Relaxed structures: TaNb2Ge6

In TaNb2Ge6, one Ta atom in 4 was replaced by Zr, Sn or Hf. All runs used one cell of 36 atoms, in which the atoms and the lattice relaxed.

TaNb2Ge6 (C222), relaxed in HISS:
{"group": "C222", "cell": {"a": 4.938, "b": 8.554, "c": 6.71}, "sites": [["Ge", "4g", 0, 0.3375, 0], ["Ge", "8l", 0.2441, 0.4178, 0.3338], ["Nb", "4k", 0.25, 0.25, 0.6679], ["Ta", "2a", 0, 0, 0]]}

Zr substituting for Ta in TaNb2Ge6 (C222), 1 in 4, relaxed in r2SCAN:
{"group": "F222", "cell": {"a": 9.982, "b": 13.582, "c": 17.281}, "sites": [["Ge", "8g", 0, 0, 0.1702], ["Ge", "8g", 0, 0, 0.3311], ["Ge", "16k", 0.1224, 0.1668, 0.2911], ["Ge", "16k", 0.1228, 0.1669, 0.7911], ["Ge", "16k", 0.1269, 0.1666, 0.4585], ["Ge", "16k", 0.128, 0.1693, 0.958], ["Ge", "16k", 0.2483, 0.0001, 0.582], ["Nb", "16k", 0.1244, 0.1657, 0.6256], ["Nb", "16k", 0.1248, 0.1661, 0.125], ["Ta", "4b", 0, 0, 0.5], ["Ta", "8i", 0.25, 0.0001, 0.25], ["Zr", "4a", 0, 0, 0]]}

Zr substituting for Ta in TaNb2Ge6 (C222), 1 in 4, relaxed in PBEsol:
{"group": "F222", "cell": {"a": 9.906, "b": 13.544, "c": 17.154}, "sites": [["Ge", "8g", 0, 0, 0.1698], ["Ge", "8g", 0, 0, 0.3315], ["Ge", "16k", 0.1228, 0.1669, 0.2913], ["Ge", "16k", 0.1231, 0.167, 0.7912], ["Ge", "16k", 0.1267, 0.1667, 0.4584], ["Ge", "16k", 0.1275, 0.1691, 0.958], ["Ge", "16k", 0.2486, 0.0001, 0.5822], ["Nb", "16k", 0.1245, 0.1658, 0.6255], ["Nb", "16k", 0.1248, 0.1661, 0.125], ["Ta", "4b", 0, 0, 0.5], ["Ta", "8i", 0.25, 0.0001, 0.25], ["Zr", "4a", 0, 0, 0]]}

Zr substituting for Ta in TaNb2Ge6 (C222), 1 in 4, relaxed in HSE06:
{"group": "F222", "cell": {"a": 9.947, "b": 13.54, "c": 17.217}, "sites": [["Ge", "8g", 0, 0, 0.1702], ["Ge", "8g", 0, 0, 0.331], ["Ge", "16k", 0.1222, 0.1671, 0.2912], ["Ge", "16k", 0.1226, 0.1671, 0.7911], ["Ge", "16k", 0.1271, 0.1667, 0.4584], ["Ge", "16k", 0.1279, 0.1693, 0.958], ["Ge", "16k", 0.2485, 0.0002, 0.5818], ["Nb", "16k", 0.1243, 0.1657, 0.6255], ["Nb", "16k", 0.1247, 0.1661, 0.1249], ["Ta", "4b", 0, 0, 0.5], ["Ta", "8i", 0.25, 0, 0.25], ["Zr", "4a", 0, 0, 0]]}

Zr substituting for Ta in TaNb2Ge6 (C222), 1 in 4, relaxed in HISS:
{"group": "F222", "cell": {"a": 9.911, "b": 13.466, "c": 17.148}, "sites": [["Ge", "8g", 0, 0, 0.1704], ["Ge", "8g", 0, 0, 0.3307], ["Ge", "16k", 0.1219, 0.167, 0.291], ["Ge", "16k", 0.1224, 0.1671, 0.791], ["Ge", "16k", 0.1273, 0.1667, 0.4585], ["Ge", "16k", 0.1282, 0.1693, 0.9581], ["Ge", "16k", 0.2484, 0.0002, 0.5816], ["Nb", "16k", 0.1243, 0.1657, 0.6255], ["Nb", "16k", 0.1246, 0.1661, 0.1249], ["Ta", "4b", 0, 0, 0.5], ["Ta", "8i", 0.25, 0, 0.25], ["Zr", "4a", 0, 0, 0]]}

Sn substituting for Ta in TaNb2Ge6 (C222), 1 in 4, relaxed in r2SCAN:
{"group": "F222", "cell": {"a": 9.948, "b": 13.711, "c": 17.417}, "sites": [["Ge", "8g", 0, 0, 0.1755], ["Ge", "8g", 0, 0, 0.3295], ["Ge", "16k", 0.1226, 0.1673, 0.2912], ["Ge", "16k", 0.1241, 0.1677, 0.7914], ["Ge", "16k", 0.1262, 0.1662, 0.4577], ["Ge", "16k", 0.1276, 0.1746, 0.9564], ["Ge", "16k", 0.2415, 0.0035, 0.4127], ["Nb", "16k", 0.123, 0.1676, 0.1253], ["Nb", "16k", 0.1275, 0.1633, 0.6261], ["Sn", "4a", 0, 0, 0], ["Ta", "4b", 0, 0, 0.5], ["Ta", "8i", 0.25, 0.0007, 0.25]]}

Sn substituting for Ta in TaNb2Ge6 (C222), 1 in 4, relaxed in PBEsol:
{"group": "F222", "cell": {"a": 9.876, "b": 13.677, "c": 17.284}, "sites": [["Ge", "8g", 0, 0, 0.175], ["Ge", "8g", 0, 0, 0.33], ["Ge", "16k", 0.123, 0.1673, 0.2913], ["Ge", "16k", 0.1242, 0.1678, 0.7915], ["Ge", "16k", 0.1258, 0.1663, 0.4575], ["Ge", "16k", 0.1277, 0.1744, 0.9566], ["Ge", "16k", 0.2421, 0.003, 0.4128], ["Nb", "16k", 0.1233, 0.1675, 0.1253], ["Nb", "16k", 0.1272, 0.1636, 0.626], ["Sn", "4a", 0, 0, 0], ["Ta", "4b", 0, 0, 0.5], ["Ta", "8i", 0.25, 0.0005, 0.25]]}

Sn substituting for Ta in TaNb2Ge6 (C222), 1 in 4, relaxed in HSE06:
{"group": "F222", "cell": {"a": 9.909, "b": 13.671, "c": 17.358}, "sites": [["Ge", "8g", 0, 0, 0.1753], ["Ge", "8g", 0, 0, 0.3293], ["Ge", "16k", 0.1225, 0.1673, 0.2912], ["Ge", "16k", 0.1239, 0.1679, 0.7913], ["Ge", "16k", 0.126, 0.1665, 0.4575], ["Ge", "16k", 0.1275, 0.1747, 0.9562], ["Ge", "16k", 0.242, 0.0035, 0.413], ["Nb", "16k", 0.1228, 0.1678, 0.1253], ["Nb", "16k", 0.1276, 0.1632, 0.626], ["Sn", "4a", 0, 0, 0], ["Ta", "4b", 0, 0, 0.5], ["Ta", "8i", 0.25, 0.0007, 0.25]]}

Sn substituting for Ta in TaNb2Ge6 (C222), 1 in 4, relaxed in HISS:
{"group": "F222", "cell": {"a": 9.865, "b": 13.596, "c": 17.284}, "sites": [["Ge", "8g", 0, 0, 0.1754], ["Ge", "8g", 0, 0, 0.3292], ["Ge", "16k", 0.1221, 0.1672, 0.2911], ["Ge", "16k", 0.1236, 0.1679, 0.7913], ["Ge", "16k", 0.1263, 0.1665, 0.4576], ["Ge", "16k", 0.1277, 0.1745, 0.9564], ["Ge", "16k", 0.242, 0.0036, 0.4133], ["Nb", "16k", 0.1228, 0.168, 0.1253], ["Nb", "16k", 0.1277, 0.1632, 0.626], ["Sn", "4a", 0, 0, 0], ["Ta", "4b", 0, 0, 0.5], ["Ta", "8i", 0.25, 0.0007, 0.25]]}

Hf substituting for Ta in TaNb2Ge6 (C222), 1 in 4, relaxed in r2SCAN:
{"group": "F222", "cell": {"a": 9.972, "b": 13.572, "c": 17.27}, "sites": [["Ge", "8g", 0, 0, 0.17], ["Ge", "8g", 0, 0, 0.3312], ["Ge", "16k", 0.1224, 0.1669, 0.2912], ["Ge", "16k", 0.1228, 0.1669, 0.791], ["Ge", "16k", 0.1271, 0.1667, 0.4585], ["Ge", "16k", 0.1277, 0.1688, 0.958], ["Ge", "16k", 0.2487, 0.0001, 0.5818], ["Hf", "4a", 0, 0, 0], ["Nb", "16k", 0.1245, 0.1657, 0.6255], ["Nb", "16k", 0.1246, 0.1659, 0.1248], ["Ta", "4b", 0, 0, 0.5], ["Ta", "8i", 0.25, 0.0001, 0.25]]}

Hf substituting for Ta in TaNb2Ge6 (C222), 1 in 4, relaxed in PBEsol:
{"group": "F222", "cell": {"a": 9.898, "b": 13.536, "c": 17.146}, "sites": [["Ge", "8g", 0, 0, 0.1696], ["Ge", "8g", 0, 0, 0.3316], ["Ge", "16k", 0.1228, 0.167, 0.2913], ["Ge", "16k", 0.1231, 0.167, 0.7912], ["Ge", "16k", 0.1268, 0.1667, 0.4584], ["Ge", "16k", 0.1273, 0.1687, 0.958], ["Ge", "16k", 0.2489, 0.0001, 0.5821], ["Hf", "4a", 0, 0, 0], ["Nb", "16k", 0.1246, 0.166, 0.1249], ["Nb", "16k", 0.1246, 0.1658, 0.6254], ["Ta", "4b", 0, 0, 0.5], ["Ta", "8i", 0.25, 0.0001, 0.25]]}

Hf substituting for Ta in TaNb2Ge6 (C222), 1 in 4, relaxed in HSE06:
{"group": "F222", "cell": {"a": 9.94, "b": 13.534, "c": 17.212}, "sites": [["Ge", "8g", 0, 0, 0.1702], ["Ge", "8g", 0, 0, 0.331], ["Ge", "16k", 0.1223, 0.1671, 0.2912], ["Ge", "16k", 0.1226, 0.1671, 0.791], ["Ge", "16k", 0.1272, 0.1668, 0.4584], ["Ge", "16k", 0.1277, 0.169, 0.9579], ["Ge", "16k", 0.2487, 0.0002, 0.5818], ["Hf", "4a", 0, 0, 0], ["Nb", "16k", 0.1244, 0.1657, 0.6254], ["Nb", "16k", 0.1245, 0.1659, 0.1248], ["Ta", "4b", 0, 0, 0.5], ["Ta", "8i", 0.25, 0, 0.25]]}

Hf substituting for Ta in TaNb2Ge6 (C222), 1 in 4, relaxed in HISS:
{"group": "F222", "cell": {"a": 9.903, "b": 13.459, "c": 17.142}, "sites": [["Ge", "8g", 0, 0, 0.1703], ["Ge", "8g", 0, 0, 0.3308], ["Ge", "16k", 0.122, 0.167, 0.2911], ["Ge", "16k", 0.1224, 0.1671, 0.791], ["Ge", "16k", 0.1274, 0.1668, 0.4585], ["Ge", "16k", 0.128, 0.169, 0.9581], ["Ge", "16k", 0.2487, 0.0002, 0.5816], ["Hf", "4a", 0, 0, 0], ["Nb", "16k", 0.1244, 0.1657, 0.6254], ["Nb", "16k", 0.1244, 0.166, 0.1248], ["Ta", "4b", 0, 0, 0.5], ["Ta", "8i", 0.25, 0, 0.75]]}
